Relaxed structures: GeBi2Te4

In GeBi2Te4, one Te atom in 16 (3-fold site) was replaced by P or S. All runs used one cell of 28 atoms, in which the atoms and the lattice relaxed.

GeBi2Te4 (R-3m), relaxed in vdW-DF3-opt1 (Quantum ESPRESSO):
{"group": "R-3m", "cell": {"a": 4.327, "c": 41.093}, "sites": [["Bi", "6c", 0, 0, 0.4237], ["Ge", "3a", 0, 0, 0], ["Te", "6c", 0, 0, 0.1331], ["Te", "6c", 0, 0, 0.2935]]}

P substituting for Te (3-fold site) in GeBi2Te4 (R-3m), 1 in 16, relaxed in r2SCAN+rVV10 (our DFT code):
{"group": "R3m", "cell": {"a": 8.575, "c": 41.617}, "sites": [["Bi", "3a", 0, 0, 0.4274], ["Bi", "3a", 0, 0, 0.577], ["Bi", "9b", 0.0026, 0.5013, 0.4231], ["Bi", "9b", 0.0229, 0.5115, 0.5727], ["Ge", "3a", 0, 0, 0.0031], ["Ge", "9b", 0.0077, 0.5038, 0.998], ["P", "3a", 0, 0, 0.8714], ["Te", "3a", 0, 0, 0.1325], ["Te", "3a", 0, 0, 0.294], ["Te", "3a", 0, 0, 0.7072], ["Te", "9b", 0.167, 0.3339, 0.6272], ["Te", "9b", 0.1675, 0.335, 0.0407], ["Te", "9b", 0.1685, 0.3369, 0.2], ["Te", "9b", 0.1699, 0.3398, 0.4674]]}

P substituting for Te (3-fold site) in GeBi2Te4 (R-3m), 1 in 16, relaxed in rVV10 (our DFT code):
{"group": "R3m", "cell": {"a": 8.775, "c": 41.765}, "sites": [["Bi", "3a", 0, 0, 0.4241], ["Bi", "3a", 0, 0, 0.5708], ["Bi", "9b", 0.168, 0.336, 0.909], ["Bi", "9b", 0.1785, 0.3569, 0.7622], ["Ge", "3a", 0, 0, 0.9961], ["Ge", "9b", 0.1706, 0.3413, 0.3358], ["P", "3a", 0, 0, 0.1307], ["Te", "3a", 0, 0, 0.2918], ["Te", "3a", 0, 0, 0.7072], ["Te", "3a", 0, 0, 0.8659], ["Te", "9b", 0.0005, 0.5002, 0.707], ["Te", "9b", 0.0017, 0.5008, 0.2915], ["Te", "9b", 0.0031, 0.5015, 0.1349], ["Te", "9b", 0.0072, 0.5036, 0.8641]]}

P substituting for Te (3-fold site) in GeBi2Te4 (R-3m), 1 in 16, relaxed in vdW-DF3-opt1 (Quantum ESPRESSO):
{"group": "R3m", "cell": {"a": 8.565, "c": 40.889}, "sites": [["Bi", "3a", 0, 0, 0.4285], ["Bi", "3a", 0, 0, 0.5761], ["Bi", "9b", 0.0029, 0.5015, 0.4241], ["Bi", "9b", 0.0227, 0.5114, 0.5718], ["Ge", "3a", 0, 0, 0.0028], ["Ge", "9b", 0.0081, 0.5041, 0.998], ["P", "3a", 0, 0, 0.8687], ["Te", "3a", 0, 0, 0.1344], ["Te", "3a", 0, 0, 0.293], ["Te", "3a", 0, 0, 0.7073], ["Te", "9b", 0.1673, 0.3346, 0.6269], ["Te", "9b", 0.168, 0.336, 0.0412], ["Te", "9b", 0.1682, 0.3363, 0.1981], ["Te", "9b", 0.1706, 0.3412, 0.4696]]}

P substituting for Te (3-fold site) in GeBi2Te4 (R-3m), 1 in 16, relaxed in LDA (CP2K):
{"group": "R3m", "cell": {"a": 8.508, "c": 40.472}, "sites": [["Bi", "3a", 0, 0, 0.4291], ["Bi", "3a", 0, 0, 0.5759], ["Bi", "9b", 0.0028, 0.5014, 0.4242], ["Bi", "9b", 0.0226, 0.5113, 0.5715], ["Ge", "3a", 0, 0, 0.003], ["Ge", "9b", 0.0078, 0.5039, 0.998], ["P", "3a", 0, 0, 0.8684], ["Te", "3a", 0, 0, 0.1348], ["Te", "3a", 0, 0, 0.2929], ["Te", "3a", 0, 0, 0.7072], ["Te", "9b", 0.1674, 0.3348, 0.6268], ["Te", "9b", 0.1681, 0.3362, 0.0413], ["Te", "9b", 0.1682, 0.3364, 0.1976], ["Te", "9b", 0.171, 0.342, 0.4702]]}

S substituting for Te (3-fold site) in GeBi2Te4 (R-3m), 1 in 16, relaxed in r2SCAN+rVV10 (our DFT code):
{"group": "R3m", "cell": {"a": 8.615, "c": 41.908}, "sites": [["Bi", "3a", 0, 0, 0.4236], ["Bi", "3a", 0, 0, 0.5758], ["Bi", "9b", 0.167, 0.3339, 0.9109], ["Bi", "9b", 0.1714, 0.3428, 0.7568], ["Ge", "3a", 0, 0, 0.9999], ["Ge", "9b", 0.1674, 0.3348, 0.3338], ["S", "3a", 0, 0, 0.1218], ["Te", "3a", 0, 0, 0.2946], ["Te", "3a", 0, 0, 0.7082], ["Te", "3a", 0, 0, 0.8693], ["Te", "9b", 0.0002, 0.5001, 0.7064], ["Te", "9b", 0.0006, 0.5003, 0.1317], ["Te", "9b", 0.0022, 0.5011, 0.2941], ["Te", "9b", 0.0048, 0.5024, 0.8685]]}

S substituting for Te (3-fold site) in GeBi2Te4 (R-3m), 1 in 16, relaxed in rVV10 (our DFT code):
{"group": "R3m", "cell": {"a": 8.812, "c": 41.767}, "sites": [["Bi", "3a", 0, 0, 0.4253], ["Bi", "3a", 0, 0, 0.5734], ["Bi", "9b", 0.1671, 0.3342, 0.909], ["Bi", "9b", 0.172, 0.3439, 0.7589], ["Ge", "3a", 0, 0, 0.9995], ["Ge", "9b", 0.1676, 0.3351, 0.3339], ["S", "3a", 0, 0, 0.1249], ["Te", "3a", 0, 0, 0.2936], ["Te", "3a", 0, 0, 0.7099], ["Te", "3a", 0, 0, 0.8667], ["Te", "9b", 0.0005, 0.5003, 0.7075], ["Te", "9b", 0.0008, 0.5004, 0.1343], ["Te", "9b", 0.0028, 0.5014, 0.2929], ["Te", "9b", 0.0061, 0.503, 0.8658]]}

S substituting for Te (3-fold site) in GeBi2Te4 (R-3m), 1 in 16, relaxed in vdW-DF3-opt1 (Quantum ESPRESSO):
{"group": "R3m", "cell": {"a": 8.605, "c": 40.984}, "sites": [["Bi", "3a", 0, 0, 0.4246], ["Bi", "3a", 0, 0, 0.5738], ["Bi", "9b", 0.167, 0.334, 0.9096], ["Bi", "9b", 0.1714, 0.3428, 0.7584], ["Ge", "3a", 0, 0, 0.9993], ["Ge", "9b", 0.1673, 0.3347, 0.334], ["S", "3a", 0, 0, 0.1249], ["Te", "3a", 0, 0, 0.2942], ["Te", "3a", 0, 0, 0.709], ["Te", "3a", 0, 0, 0.8667], ["Te", "9b", 0.0005, 0.5002, 0.7069], ["Te", "9b", 0.001, 0.5005, 0.1344], ["Te", "9b", 0.0028, 0.5014, 0.2935], ["Te", "9b", 0.0063, 0.5032, 0.8657]]}

S substituting for Te (3-fold site) in GeBi2Te4 (R-3m), 1 in 16, relaxed in LDA (CP2K):
{"group": "R3m", "cell": {"a": 8.552, "c": 40.487}, "sites": [["Bi", "3a", 0, 0, 0.4248], ["Bi", "3a", 0, 0, 0.5731], ["Bi", "9b", 0.167, 0.3339, 0.9094], ["Bi", "9b", 0.1717, 0.3433, 0.7587], ["Ge", "3a", 0, 0, 0.999], ["Ge", "9b", 0.1674, 0.3347, 0.3341], ["S", "3a", 0, 0, 0.1259], ["Te", "3a", 0, 0, 0.2941], ["Te", "3a", 0, 0, 0.7093], ["Te", "3a", 0, 0, 0.866], ["Te", "9b", 0.0006, 0.5003, 0.7071], ["Te", "9b", 0.0011, 0.5005, 0.135], ["Te", "9b", 0.0028, 0.5014, 0.2934], ["Te", "9b", 0.0068, 0.5034, 0.865]]}
